Sn2TiN2O (I4/mmm)

This crystal was built from Zr2TiN2O (I4/mmm; itself made from ZrN by substitution) by replacing Zr by Sn.

Method
Structure relaxed by PBEsol in the program VASP. Relaxed separately: the machine-learned potential SevenNet-l3i5.

Computing times, on virtual CPUs of a shared server
Method | k-points | One run
PBEsol (VASP) | 12×12×12 | 4.4 min on 2 CPUs
r2SCAN (VASP) | 12×12×12 | 5.1 min on 4 CPUs
SevenNet-l3i5 | n/a | under 1 s on 1 CPU
One run is the wall time to compute the 6-atom cell from scratch, at fixed geometry with those k-points, plus any analysis of its bands, orbitals and charges, which differs between methods.

An atom moved by 0.8 Å as the cell relaxed, so its bonds may not be those that it was built with. The cell's proportions changed by 39% as it relaxed. A machine-learned potential finds that this structure, once disturbed, distorts and gains at least 164 meV per atom. The density of states is a broadened average over interpolated bands, and can be 20% or more from the value at the Fermi level itself.

Properties
Formation energy (eV/atom): PBEsol gives −0.759, SevenNet-l3i5 gives −0.628
Volume per atom (Å³): PBEsol gives 13.26, SevenNet-l3i5 gives 13.75
Density of states at E_F (states/eV per atom): PBEsol gives 0.34

It has no band gap in PBEsol, and the states at the Fermi level are mainly Ti d and N p.

Stability
At 0 K, SevenNet-l3i5 finds it unstable against strain.

Structure
{"space_group": "I4/mmm (No. 139)", "abc_angstrom": [3.016, 3.016, 17.492], "angles": [90, 90, 90], "sites": [["N", "4e", 0, 0, 0.114], ["O", "2b", 0, 0, 0.5], ["Ti", "2a", 0, 0, 0], ["Sn", "4e", 0, 0, 0.3349]]}